Relaxed structures: YIrAgAl5

A uniaxial stress strained YIrAgAl5 along [010]. Positive strain is tensile. Indices refer to the conventional cell of the ordered crystal (C2/m). The atoms and the rest of the lattice relaxed, so that the only stress is the imposed one.

YIrAgAl5 (C2/m), relaxed in r2SCAN:
{"group": "C2/m", "cell": {"a": 8.47, "b": 9.685, "c": 8.047, "beta": 118.36}, "sites": [["Ag", "4h", 0, 0.2389, 0.5], ["Al", "2b", 0, 0.5, 0], ["Al", "2d", 0, 0.5, 0.5], ["Al", "8j", 0.1786, 0.3495, 0.3333], ["Al", "8j", 0.1942, 0.3501, 0.8565], ["Ir", "4g", 0, 0.2516, 0], ["Y", "4i", 0.0146, 0, 0.2447]]}

YIrAgAl5 (C2/m), relaxed in PBEsol:
{"group": "C2/m", "cell": {"a": 8.46, "b": 9.646, "c": 7.973, "beta": 118.02}, "sites": [["Ag", "4h", 0, 0.2383, 0.5], ["Al", "2b", 0, 0.5, 0], ["Al", "2d", 0, 0.5, 0.5], ["Al", "8j", 0.1803, 0.3495, 0.3342], ["Al", "8j", 0.1946, 0.3508, 0.8561], ["Ir", "4g", 0, 0.2503, 0], ["Y", "4i", 0.0115, 0, 0.243]]}

YIrAgAl5 (C2/m), relaxed in r2SCAN+D3(BJ):
{"group": "C2/m", "cell": {"a": 8.425, "b": 9.638, "c": 7.993, "beta": 118.29}, "sites": [["Ag", "4h", 0, 0.2386, 0.5], ["Al", "2b", 0, 0.5, 0], ["Al", "2d", 0, 0.5, 0.5], ["Al", "8j", 0.1791, 0.3502, 0.3338], ["Al", "8j", 0.194, 0.3508, 0.8559], ["Ir", "4g", 0, 0.251, 0], ["Y", "4i", 0.0124, 0, 0.2442]]}

YIrAgAl5 (C2/m), relaxed in HSE06:
{"group": "C2/m", "cell": {"a": 8.502, "b": 9.695, "c": 8.038, "beta": 118.35}, "sites": [["Ag", "4g", 0, 0.239, 0], ["Al", "2b", 0, 0.5, 0], ["Al", "2d", 0, 0.5, 0.5], ["Al", "8j", 0.1787, 0.3483, 0.8333], ["Al", "8j", 0.1964, 0.3502, 0.3593], ["Ir", "4h", 0, 0.2534, 0.5], ["Y", "4i", 0.0182, 0, 0.7459]]}

YIrAgAl5 (C2/m), -2% uniaxial strain along [010], relaxed in r2SCAN:
{"group": "C2/m", "cell": {"a": 8.536, "b": 9.491, "c": 8.078, "beta": 118.24}, "sites": [["Ag", "4g", 0, 0.2359, 0], ["Al", "2b", 0, 0.5, 0], ["Al", "2d", 0, 0.5, 0.5], ["Al", "8j", 0.1779, 0.3482, 0.8334], ["Al", "8j", 0.1921, 0.3482, 0.3546], ["Ir", "4h", 0, 0.2489, 0.5], ["Y", "4i", 0.0169, 0, 0.744]]}

YIrAgAl5 (C2/m), -2% uniaxial strain along [010], relaxed in PBEsol:
{"group": "C2/m", "cell": {"a": 8.518, "b": 9.452, "c": 8.016, "beta": 117.96}, "sites": [["Ag", "4h", 0, 0.2352, 0.5], ["Al", "2b", 0, 0.5, 0], ["Al", "2d", 0, 0.5, 0.5], ["Al", "8j", 0.1793, 0.3481, 0.3341], ["Al", "8j", 0.1925, 0.349, 0.8541], ["Ir", "4g", 0, 0.2475, 0], ["Y", "4i", 0.0119, 0, 0.2414]]}

YIrAgAl5 (C2/m), -2% uniaxial strain along [010], relaxed in r2SCAN+D3(BJ):
{"group": "C2/m", "cell": {"a": 8.487, "b": 9.446, "c": 8.028, "beta": 118.19}, "sites": [["Ag", "4h", 0, 0.2356, 0.5], ["Al", "2b", 0, 0.5, 0], ["Al", "2d", 0, 0.5, 0.5], ["Al", "8j", 0.1782, 0.3488, 0.3338], ["Al", "8j", 0.192, 0.3489, 0.8539], ["Ir", "4g", 0, 0.2484, 0], ["Y", "4i", 0.0139, 0, 0.2432]]}

YIrAgAl5 (C2/m), -2% uniaxial strain along [010], relaxed in HSE06:
{"group": "C2/m", "cell": {"a": 8.565, "b": 9.499, "c": 8.07, "beta": 118.22}, "sites": [["Ag", "4g", 0, 0.2359, 0], ["Al", "2b", 0, 0.5, 0], ["Al", "2d", 0, 0.5, 0.5], ["Al", "8j", 0.1781, 0.3471, 0.8333], ["Al", "8j", 0.194, 0.3481, 0.357], ["Ir", "4h", 0, 0.2505, 0.5], ["Y", "4i", 0.0202, 0, 0.7448]]}

YIrAgAl5 (C2/m), -1% uniaxial strain along [010], relaxed in r2SCAN:
{"group": "C2/m", "cell": {"a": 8.504, "b": 9.588, "c": 8.06, "beta": 118.29}, "sites": [["Ag", "4h", 0, 0.2374, 0.5], ["Al", "2b", 0, 0.5, 0], ["Al", "2d", 0, 0.5, 0.5], ["Al", "8j", 0.1782, 0.3488, 0.3333], ["Al", "8j", 0.1932, 0.3492, 0.8555], ["Ir", "4g", 0, 0.2503, 0], ["Y", "4i", 0.0155, 0, 0.2443]]}

YIrAgAl5 (C2/m), -1% uniaxial strain along [010], relaxed in PBEsol:
{"group": "C2/m", "cell": {"a": 8.49, "b": 9.548, "c": 7.994, "beta": 117.98}, "sites": [["Ag", "4h", 0, 0.2368, 0.5], ["Al", "2b", 0, 0.5, 0], ["Al", "2d", 0, 0.5, 0.5], ["Al", "8j", 0.1798, 0.3487, 0.3341], ["Al", "8j", 0.1935, 0.3499, 0.8551], ["Ir", "4g", 0, 0.2489, 0], ["Y", "4i", 0.0118, 0, 0.2422]]}

YIrAgAl5 (C2/m), -1% uniaxial strain along [010], relaxed in r2SCAN+D3(BJ):
{"group": "C2/m", "cell": {"a": 8.457, "b": 9.543, "c": 8.009, "beta": 118.23}, "sites": [["Ag", "4h", 0, 0.2372, 0.5], ["Al", "2b", 0, 0.5, 0], ["Al", "2d", 0, 0.5, 0.5], ["Al", "8j", 0.1787, 0.3494, 0.3338], ["Al", "8j", 0.193, 0.3498, 0.8548], ["Ir", "4g", 0, 0.2497, 0], ["Y", "4i", 0.0129, 0, 0.2436]]}

YIrAgAl5 (C2/m), -1% uniaxial strain along [010], relaxed in HSE06:
{"group": "C2/m", "cell": {"a": 8.535, "b": 9.596, "c": 8.052, "beta": 118.27}, "sites": [["Ag", "4g", 0, 0.2374, 0], ["Al", "2b", 0, 0.5, 0], ["Al", "2d", 0, 0.5, 0.5], ["Al", "8j", 0.1784, 0.3477, 0.8333], ["Al", "8j", 0.1951, 0.3491, 0.3581], ["Ir", "4h", 0, 0.2519, 0.5], ["Y", "4i", 0.0192, 0, 0.7453]]}

YIrAgAl5 (C2/m), +1% uniaxial strain along [010], relaxed in r2SCAN:
{"group": "C2/m", "cell": {"a": 8.436, "b": 9.782, "c": 8.032, "beta": 118.42}, "sites": [["Ag", "4h", 0, 0.2405, 0.5], ["Al", "2b", 0, 0.5, 0], ["Al", "2d", 0, 0.5, 0.5], ["Al", "8j", 0.179, 0.3505, 0.3332], ["Al", "8j", 0.1954, 0.3511, 0.8576], ["Ir", "4g", 0, 0.2531, 0], ["Y", "4i", 0.0139, 0, 0.2454]]}

YIrAgAl5 (C2/m), +1% uniaxial strain along [010], relaxed in PBEsol:
{"group": "C2/m", "cell": {"a": 8.428, "b": 9.741, "c": 7.955, "beta": 118.07}, "sites": [["Ag", "4h", 0, 0.2398, 0.5], ["Al", "2b", 0, 0.5, 0], ["Al", "2d", 0, 0.5, 0.5], ["Al", "8j", 0.1808, 0.3503, 0.3342], ["Al", "8j", 0.1958, 0.3517, 0.8572], ["Ir", "4g", 0, 0.2518, 0], ["Y", "4i", 0.0115, 0, 0.2439]]}

YIrAgAl5 (C2/m), +1% uniaxial strain along [010], relaxed in r2SCAN+D3(BJ):
{"group": "C2/m", "cell": {"a": 8.391, "b": 9.735, "c": 7.976, "beta": 118.35}, "sites": [["Ag", "4h", 0, 0.2402, 0.5], ["Al", "2b", 0, 0.5, 0], ["Al", "2d", 0, 0.5, 0.5], ["Al", "8j", 0.1795, 0.3512, 0.3337], ["Al", "8j", 0.1951, 0.3517, 0.8569], ["Ir", "4g", 0, 0.2524, 0], ["Y", "4i", 0.012, 0, 0.2449]]}

YIrAgAl5 (C2/m), +1% uniaxial strain along [010], relaxed in HSE06:
{"group": "C2/m", "cell": {"a": 8.466, "b": 9.79, "c": 8.029, "beta": 118.46}, "sites": [["Ag", "4g", 0, 0.2405, 0], ["Al", "2b", 0, 0.5, 0], ["Al", "2d", 0, 0.5, 0.5], ["Al", "8j", 0.179, 0.3492, 0.8332], ["Al", "8j", 0.1976, 0.3512, 0.3606], ["Ir", "4h", 0, 0.2549, 0.5], ["Y", "4i", 0.0178, 0, 0.7468]]}

YIrAgAl5 (C2/m), +2% uniaxial strain along [010], relaxed in r2SCAN:
{"group": "C2/m", "cell": {"a": 8.4, "b": 9.879, "c": 8.021, "beta": 118.51}, "sites": [["Ag", "4h", 0, 0.242, 0.5], ["Al", "2b", 0, 0.5, 0], ["Al", "2d", 0, 0.5, 0.5], ["Al", "8j", 0.1794, 0.3516, 0.3331], ["Al", "8j", 0.1966, 0.352, 0.8588], ["Ir", "4g", 0, 0.2546, 0], ["Y", "4i", 0.0136, 0, 0.2462]]}

YIrAgAl5 (C2/m), +2% uniaxial strain along [010], relaxed in PBEsol:
{"group": "C2/m", "cell": {"a": 8.396, "b": 9.838, "c": 7.937, "beta": 118.11}, "sites": [["Ag", "4h", 0, 0.2413, 0.5], ["Al", "2b", 0, 0.5, 0], ["Al", "2d", 0, 0.5, 0.5], ["Al", "8j", 0.1814, 0.3513, 0.3342], ["Al", "8j", 0.197, 0.3526, 0.8584], ["Ir", "4g", 0, 0.2533, 0], ["Y", "4i", 0.0118, 0, 0.2451]]}

YIrAgAl5 (C2/m), +2% uniaxial strain along [010], relaxed in r2SCAN+D3(BJ):
{"group": "C2/m", "cell": {"a": 8.357, "b": 9.832, "c": 7.961, "beta": 118.42}, "sites": [["Ag", "4h", 0, 0.2417, 0.5], ["Al", "2b", 0, 0.5, 0], ["Al", "2d", 0, 0.5, 0.5], ["Al", "8j", 0.18, 0.3523, 0.3337], ["Al", "8j", 0.1963, 0.3527, 0.858], ["Ir", "4g", 0, 0.2539, 0], ["Y", "4i", 0.0121, 0, 0.2459]]}

YIrAgAl5 (C2/m), +2% uniaxial strain along [010], relaxed in HSE06:
{"group": "C2/m", "cell": {"a": 8.43, "b": 9.887, "c": 8.021, "beta": 118.55}, "sites": [["Ag", "4g", 0, 0.2421, 0], ["Al", "2b", 0, 0.5, 0], ["Al", "2d", 0, 0.5, 0.5], ["Al", "8j", 0.1793, 0.3503, 0.833], ["Al", "8j", 0.1989, 0.3522, 0.3619], ["Ir", "4h", 0, 0.2564, 0.5], ["Y", "4i", 0.0176, 0, 0.7477]]}

YIrAgAl5 (C2/m), +2% uniaxial strain along [010], other dimensions held, relaxed in r2SCAN:
{"group": "C2/m", "cell": {"a": 8.47, "b": 9.879, "c": 8.046, "beta": 118.35}, "sites": [["Ag", "4h", 0, 0.2413, 0.5], ["Al", "2b", 0, 0.5, 0], ["Al", "2d", 0, 0.5, 0.5], ["Al", "8j", 0.179, 0.3502, 0.3327], ["Al", "8j", 0.1964, 0.351, 0.8592], ["Ir", "4g", 0, 0.2541, 0], ["Y", "4i", 0.0171, 0, 0.2469]]}

YIrAgAl5 (C2/m), +2% uniaxial strain along [010], other dimensions held, relaxed in PBEsol:
{"group": "C2/m", "cell": {"a": 8.46, "b": 9.838, "c": 7.974, "beta": 118.02}, "sites": [["Ag", "4h", 0, 0.2407, 0.5], ["Al", "2b", 0, 0.5, 0], ["Al", "2d", 0, 0.5, 0.5], ["Al", "8j", 0.1808, 0.3501, 0.3337], ["Al", "8j", 0.1968, 0.3517, 0.8587], ["Ir", "4g", 0, 0.2529, 0], ["Y", "4i", 0.0142, 0, 0.2453]]}

YIrAgAl5 (C2/m), +2% uniaxial strain along [010], other dimensions held, relaxed in r2SCAN+D3(BJ):
{"group": "C2/m", "cell": {"a": 8.424, "b": 9.832, "c": 7.991, "beta": 118.27}, "sites": [["Ag", "4h", 0, 0.2409, 0.5], ["Al", "2b", 0, 0.5, 0], ["Al", "2d", 0, 0.5, 0.5], ["Al", "8j", 0.1795, 0.351, 0.3332], ["Al", "8j", 0.1961, 0.3516, 0.8584], ["Ir", "4g", 0, 0.2534, 0], ["Y", "4i", 0.0148, 0, 0.2463]]}

YIrAgAl5 (C2/m), +2% uniaxial strain along [010], other dimensions held, relaxed in HSE06:
{"group": "C2/m", "cell": {"a": 8.503, "b": 9.887, "c": 8.041, "beta": 118.37}, "sites": [["Ag", "4g", 0, 0.2413, 0], ["Al", "2b", 0, 0.5, 0], ["Al", "2d", 0, 0.5, 0.5], ["Al", "8j", 0.179, 0.3489, 0.8326], ["Al", "8j", 0.1989, 0.3514, 0.3627], ["Ir", "4h", 0, 0.256, 0.5], ["Y", "4i", 0.0222, 0, 0.7488]]}
